Relaxed structures: Hf3InN4

One point defect at a time was put into Hf3InN4: In vacancy; Hf-on-In antisite; Hf vacancy. The perfect cell has 32 atoms. Its lattice was held, and the atoms relaxed.

A neutral In vacancy in Hf3InN4 (Pm-3m), 32-atom cell, relaxed in PBEsol (Quantum ESPRESSO):
{"group": "Im-3m", "cell": {"a": 9.11}, "sites": [["Hf", "24h", 0, 0.2438, 0.2438], ["In", "6b", 0, 0, 0.5], ["N", "8c", 0.25, 0.25, 0.25], ["N", "12d", 0, 0.25, 0.5], ["N", "12e", 0, 0, 0.2539]]}

A neutral Hf-on-In antisite in Hf3InN4 (Pm-3m), 32-atom cell, relaxed in PBEsol (Quantum ESPRESSO):
{"group": "Im-3m", "cell": {"a": 9.11}, "sites": [["Hf", "2a", 0, 0, 0], ["Hf", "24h", 0, 0.2461, 0.2461], ["In", "6b", 0, 0, 0.5], ["N", "8c", 0.25, 0.25, 0.25], ["N", "12d", 0, 0.25, 0.5], ["N", "12e", 0, 0, 0.2485]]}

A neutral Hf vacancy in Hf3InN4 (Pm-3m), 32-atom cell, relaxed in PBEsol (Quantum ESPRESSO):
{"group": "I4/mmm", "cell": {"a": 9.11, "c": 9.11}, "sites": [["Hf", "2b", 0, 0, 0.5], ["Hf", "4c", 0, 0.5, 0], ["Hf", "16n", 0, 0.2434, 0.2531], ["In", "8h", 0.2372, 0.2372, 0], ["N", "4d", 0, 0.5, 0.25], ["N", "4e", 0, 0, 0.2514], ["N", "8f", 0.25, 0.25, 0.25], ["N", "8i", 0, 0.264, 0], ["N", "8j", 0, 0.2491, 0.5]]}
